Relaxed structures: CrSi2

One point defect at a time was put into CrSi2: Si vacancy; Cr-on-Si antisite; Si-on-Cr antisite. The perfect cell has 27 atoms. Its lattice was held, and the atoms relaxed.

A neutral Si vacancy in CrSi2 (P6222), 27-atom cell, spin-polarized, relaxed in PBEsol (VASP):
{"group": "C2", "cell": {"a": 13.101, "b": 7.564, "c": 7.678, "beta": 124.66}, "sites": [["Cr", "2b", 0, 0.0094, 0.5], ["Cr", "4c", 0.0274, 0.2488, 0.831], ["Cr", "4c", 0.1379, 0.7488, 0.1667], ["Cr", "4c", 0.1733, 0.4926, 0.5014], ["Cr", "4c", 0.2, 0.7506, 0.8467], ["Si", "2b", 0, 0.3575, 0.5], ["Si", "4c", 0.0239, 0.5872, 0.8035], ["Si", "4c", 0.0282, 0.9128, 0.83], ["Si", "4c", 0.1361, 0.0819, 0.1651], ["Si", "4c", 0.1362, 0.4215, 0.1591], ["Si", "4c", 0.1585, 0.8213, 0.5054], ["Si", "4c", 0.167, 0.1636, 0.4998], ["Si", "4c", 0.1938, 0.4221, 0.8294], ["Si", "4c", 0.1951, 0.0822, 0.8314]]}

A neutral Cr-on-Si antisite in CrSi2 (P6222), 27-atom cell, spin-polarized, relaxed in PBEsol (VASP):
27
Lattice="-6.5503 3.7818 0 -6.5503 -3.7818 0 -2.1834 3.7818 6.3154" pbc="T T T"
Cr -7.651 -1.891 1.038
Si -9.815 -0.637 1.042
Si -7.648 0.622 1.042
Cr -9.812 1.878 1.014
Si -7.616 3.168 1.033
Si -5.462 -0.624 1.089
Si -3.289 0.601 1.083
Si -11.991 0.66 1.073
Cr -5.453 1.9 1.052
Si -8.755 1.29 3.147
Cr -8.69 3.81 3.139
Si -8.736 -1.249 3.158
Cr -6.594 0.028 3.176
Si -4.367 1.2 3.158
Si -13.079 1.29 3.169
Cr -10.917 2.474 3.158
Si -6.548 2.533 3.158
Cr -4.367 3.741 3.158
Si -9.843 0.66 5.242
Si -9.821 3.158 5.226
Si -11.995 4.383 5.233
Cr -12.023 1.878 5.301
Cr -7.633 1.891 5.277
Si -5.469 3.144 5.274
Si -14.218 3.168 5.283
Si -7.636 4.403 5.273
Cr -9.831 5.682 5.264

A neutral Cr-on-Si antisite in CrSi2 (P6222), 27-atom cell, spin-polarized, relaxed in r2SCAN (VASP):
27
Lattice="-6.5495 3.7814 0 -6.5495 -3.7814 0 -2.1832 3.7814 6.316" pbc="T T T"
Cr -7.65 -1.892 1.034
Si -9.812 -0.637 1.044
Si -7.654 0.623 1.043
Cr -9.809 1.874 1.004
Cr -5.453 1.897 1.045
Si -7.609 3.173 1.031
Si -5.474 -0.618 1.077
Si -3.291 0.592 1.09
Si -11.99 0.655 1.077
Si -8.753 1.282 3.149
Cr -8.672 3.82 3.142
Si -8.732 -1.249 3.16
Cr -6.61 0.039 3.174
Si -4.366 1.218 3.158
Si -13.079 1.282 3.167
Cr -10.916 2.492 3.158
Si -6.55 2.532 3.156
Cr -4.366 3.718 3.158
Si -9.841 0.655 5.239
Si -9.809 3.164 5.239
Si -11.992 4.374 5.226
Cr -12.023 1.874 5.312
Cr -7.632 1.889 5.282
Si -5.471 3.145 5.272
Si -14.223 3.173 5.285
Si -7.628 4.404 5.273
Cr -9.829 5.679 5.271

A neutral Si-on-Cr antisite in CrSi2 (P6222), 27-atom cell, relaxed in PBEsol (VASP):
27
Lattice="-6.5503 3.7818 0 -6.5503 -3.7818 0 -2.1834 3.7818 6.3154" pbc="T T T"
Si -12.023 0.655 1.038
Cr -9.809 1.873 1.048
Si -7.652 3.075 1.011
Si -7.888 -2.033 1.053
Si -5.522 -0.667 1.053
Si -9.896 -0.601 1.094
Si -3.44 0.535 1.053
Si -7.628 0.606 1.067
Cr -5.466 1.914 1.057
Si -8.705 1.289 3.146
Si -13.075 1.352 3.15
Si -6.538 2.587 3.145
Cr -8.729 3.824 3.102
Si -8.744 -1.202 3.189
Cr -6.503 0.028 3.2
Cr -10.924 0.051 3.186
Si -4.362 1.284 3.174
Si -10.901 2.552 3.167
Si -9.78 0.592 5.231
Cr -7.594 1.918 5.221
Si -5.436 3.144 5.247
Cr -9.784 5.641 5.235
Cr -11.969 1.874 5.319
Si -9.734 3.128 5.271
Si -14.153 3.162 5.274
Si -11.946 4.39 5.275
Si -7.607 4.411 5.253

A neutral Si-on-Cr antisite in CrSi2 (P6222), 27-atom cell, relaxed in r2SCAN (VASP):
27
Lattice="-6.5495 3.7814 0 -6.5495 -3.7814 0 -2.1832 3.7814 6.316" pbc="T T T"
Si -12.027 0.656 1.037
Cr -9.805 1.872 1.046
Si -7.648 3.078 1.009
Si -7.899 -2.039 1.053
Si -5.527 -0.67 1.053
Si -9.891 -0.6 1.096
Si -3.447 0.531 1.053
Si -7.629 0.6 1.068
Cr -5.465 1.917 1.059
Si -8.704 1.288 3.147
Si -13.074 1.356 3.14
Si -6.537 2.591 3.146
Cr -8.726 3.824 3.1
Si -8.742 -1.198 3.187
Cr -6.502 0.028 3.201
Cr -10.922 0.054 3.187
Si -4.361 1.283 3.175
Si -10.899 2.554 3.168
Si -9.775 0.591 5.234
Cr -7.593 1.918 5.22
Si -5.435 3.145 5.246
Cr -9.781 5.639 5.234
Cr -11.967 1.875 5.322
Si -9.729 3.125 5.281
Si -14.153 3.162 5.275
Si -11.941 4.387 5.275
Si -7.604 4.409 5.254
